Crystal record: Sr2ClF3 (Pn-3m)

Sr2ClF3 was modelled from SrF2 (Fm-3m) by replacing 25% of the F by Cl in an ordered pattern.

We optimised the atoms and lattice with plane-wave PBEsol in VASP, keeping the symmetry. We then ran the hybrid HSE06@PBE (GPAW) and r2SCAN (VASP) on the result. For comparison we relaxed it with the machine-learned potential PET-OMAD-S.

Computing times, on virtual CPUs of a shared server
Method | k-points | One run
PBEsol (VASP) | 5×5×5 | not given
r2SCAN (VASP) | 5×5×5 | not given
HSE06@PBE (GPAW) | 3×3×3 | 93 s on 4 CPUs
PET-OMAD-S | n/a | under 1 s on 1 CPU
One run is the wall time to compute the 12-atom cell from scratch, at fixed geometry with those k-points, plus any analysis of its bands, orbitals and charges, which differs between methods.

A machine-learned potential finds that this structure, once disturbed, distorts and gains at least 96 meV per atom.

The crystal is cubic, Pn-3m (No. 224, origin choice 1), with a = 6.162 Å. Its sites are Cl 2a (0, 0, 0); F 6d (0, 0, 1/2); Sr 4c (1/4, 1/4, 3/4). Sr has 2 Cl at 2.67 and 6 F at 2.67 Å.

At 0 K, PBEsol finds it unstable against strain.

Property | Method and value
Band gap (eV) | PBEsol gives 5.80, HSE06@PBE gives 7.65, r2SCAN gives 6.57
Formation energy (eV/atom) | PBEsol gives −3.416
Volume per atom (Å³) | PBEsol gives 19.49, PET-OMAD-S gives 19.45
Harmonic-mean electron mass (m_e) | PBEsol gives 0.495
Mean electronic permittivity | PBEsol gives 2.49

In PBEsol the gap is direct in this ordered cell; the valence edge is mainly F p and Cl p.